Relaxed structures: In2Si2O7

In In2Si2O7, one O atom in 28 (4-fold site) was replaced by Ge or Se. All runs used one cell of 44 atoms, in which the atoms and the lattice relaxed.

Ge substituting for O (4-fold site) in In2Si2O7 (Fd-3m), 1 in 28, relaxed in HSE06:
44
Lattice="-4.7112 -4.8366 0.0629 -4.6956 4.8213 -0.0369 0.0268 0.1029 -9.6159" pbc="T T T"
O -4.796 0.129 -9.566
O -1.814 0.092 -9.567
O -4.736 -2.956 -9.47
O -7.612 -0.004 -9.534
O -6.975 2.341 -8.883
In -6 -1.082 -8.407
In -3.501 1.256 -8.401
Si -5.801 3.642 -8.38
Si -8.235 1.168 -8.313
O -4.666 4.83 -7.701
O -2.352 -0.503 -7.268
O -5.091 2.421 -7.269
O -6.997 -2.386 -7.155
O -4.188 -2.426 -7.16
O -7.045 0.511 -7.174
O -4.709 -0.006 -6.722
Si -3.479 -1.172 -6.056
Si -5.837 1.225 -6.074
In -8.112 -1.078 -5.986
In -5.754 -3.531 -5.904
O -6.945 2.481 -5.536
O -2.817 0.165 -4.941
O -4.62 1.91 -4.938
O -4.634 -1.821 -4.817
O -6.498 0.063 -4.783
O -9.312 0.028 -4.711
O -7.012 -2.315 -4.363
In -5.734 3.331 -3.869
Si -3.442 1.4 -3.783
Si -5.832 -1.231 -3.628
In -8.078 1.044 -3.259
O -4.609 0.025 -3.115
Ge -3.075 -0.883 -2.69
O -2.35 0.81 -2.501
O -4.186 2.462 -2.543
O -5.154 -2.465 -2.447
O -7 -0.732 -2.373
O -4.703 4.81 -1.854
In -5.971 1.255 -1.297
Si -1.166 1.195 -1.203
Si -3.543 3.569 -1.219
In -3.499 -1.523 -0.504
O -2.348 2.382 -0.534
O -4.74 2.896 -0.065

Ge substituting for O (4-fold site) in In2Si2O7 (Fd-3m), 1 in 28, relaxed in PBEsol:
44
Lattice="-4.7255 -4.838 0.0626 -4.7203 4.8328 -0.0381 0.0252 0.1036 -9.6424" pbc="T T T"
O -7.632 0.022 -9.573
O -4.812 0.134 -9.611
O -1.82 0.094 -9.591
O -4.752 -2.95 -9.494
O -7.004 2.365 -8.89
In -3.524 1.287 -8.456
In -5.994 -1.083 -8.421
Si -5.828 3.662 -8.401
Si -8.264 1.186 -8.337
O -4.683 4.847 -7.726
O -2.341 -0.48 -7.262
O -5.109 2.439 -7.28
O -7.023 -2.384 -7.18
O -4.205 -2.418 -7.173
O -7.069 0.518 -7.197
O -4.724 -0.001 -6.74
Si -3.49 -1.172 -6.064
Si -5.862 1.232 -6.089
In -8.161 -1.085 -6.013
In -5.797 -3.56 -5.939
O -6.978 2.488 -5.542
O -2.841 0.145 -4.928
O -4.639 1.917 -4.947
O -4.641 -1.827 -4.808
O -6.53 0.062 -4.803
O -9.362 0.036 -4.734
O -7.037 -2.321 -4.38
In -5.746 3.344 -3.85
Si -3.461 1.401 -3.779
Si -5.867 -1.225 -3.64
In -8.115 1.075 -3.318
O -4.658 0.046 -3.108
Ge -3.119 -0.92 -2.737
O -2.366 0.795 -2.505
O -4.198 2.47 -2.541
O -5.19 -2.458 -2.447
O -7.035 -0.709 -2.383
O -4.73 4.822 -1.874
In -6.025 1.247 -1.307
Si -1.172 1.2 -1.215
Si -3.56 3.587 -1.222
In -3.492 -1.517 -0.522
O -2.359 2.391 -0.534
O -4.756 2.911 -0.058

Ge substituting for O (4-fold site) in In2Si2O7 (Fd-3m), 1 in 28, relaxed in r2SCAN:
44
Lattice="-4.7194 -4.8405 0.066 -4.7088 4.83 -0.0405 0.0263 0.1096 -9.6298" pbc="T T T"
O -7.624 0.015 -9.554
O -4.807 0.137 -9.593
O -1.819 0.1 -9.579
O -4.744 -2.953 -9.481
O -6.988 2.358 -8.89
In -5.993 -1.078 -8.409
In -3.51 1.284 -8.442
Si -5.815 3.657 -8.392
Si -8.249 1.181 -8.326
O -4.675 4.847 -7.72
O -2.344 -0.492 -7.263
O -5.102 2.437 -7.274
O -7.01 -2.383 -7.167
O -4.193 -2.417 -7.17
O -7.058 0.522 -7.185
O -4.718 0.002 -6.731
Si -3.487 -1.17 -6.061
Si -5.851 1.233 -6.081
In -8.141 -1.081 -5.999
In -5.781 -3.55 -5.922
O -6.965 2.488 -5.539
O -2.832 0.163 -4.939
O -4.634 1.916 -4.941
O -4.646 -1.822 -4.819
O -6.514 0.065 -4.792
O -9.339 0.036 -4.721
O -7.029 -2.314 -4.365
In -5.742 3.345 -3.857
Si -3.452 1.406 -3.786
Si -5.85 -1.229 -3.633
In -8.097 1.072 -3.294
O -4.63 0.031 -3.112
Ge -3.087 -0.886 -2.699
O -2.358 0.812 -2.503
O -4.192 2.467 -2.542
O -5.176 -2.462 -2.443
O -7.018 -0.718 -2.374
O -4.72 4.818 -1.866
In -5.999 1.243 -1.307
Si -1.168 1.199 -1.21
Si -3.552 3.582 -1.224
In -3.499 -1.528 -0.512
O -2.353 2.389 -0.536
O -4.747 2.907 -0.061

Ge substituting for O (4-fold site) in In2Si2O7 (Fd-3m), 1 in 28, relaxed in r2SCAN+D3(BJ):
44
Lattice="-4.7064 -4.8251 0.065 -4.6973 4.816 -0.0408 0.0249 0.1087 -9.6021" pbc="T T T"
O -4.797 0.138 -9.57
O -1.814 0.097 -9.552
O -4.733 -2.946 -9.453
O -7.605 0.016 -9.529
O -6.969 2.349 -8.862
In -5.973 -1.078 -8.384
In -3.504 1.281 -8.421
Si -5.802 3.647 -8.368
Si -8.228 1.177 -8.303
O -4.665 4.833 -7.697
O -5.09 2.432 -7.251
O -4.184 -2.408 -7.15
O -2.338 -0.489 -7.24
O -7.041 0.518 -7.164
O -6.993 -2.378 -7.148
O -4.705 0.002 -6.712
Si -5.838 1.229 -6.063
Si -3.478 -1.167 -6.043
In -8.127 -1.083 -5.985
In -5.769 -3.543 -5.908
O -6.951 2.48 -5.52
O -2.827 0.16 -4.922
O -4.622 1.913 -4.927
O -4.631 -1.817 -4.801
O -6.497 0.066 -4.779
O -9.315 0.04 -4.707
O -7.011 -2.307 -4.355
Si -3.445 1.403 -3.774
In -5.725 3.341 -3.837
Si -5.837 -1.223 -3.624
In -8.072 1.08 -3.295
O -4.624 0.036 -3.102
Ge -3.087 -0.887 -2.696
O -2.351 0.807 -2.498
O -4.18 2.458 -2.534
O -5.162 -2.453 -2.436
O -7.002 -0.714 -2.368
O -4.71 4.802 -1.866
In -5.983 1.244 -1.308
Si -1.165 1.195 -1.208
Si -3.54 3.575 -1.22
In -3.487 -1.523 -0.511
O -2.346 2.381 -0.535
O -4.733 2.899 -0.061
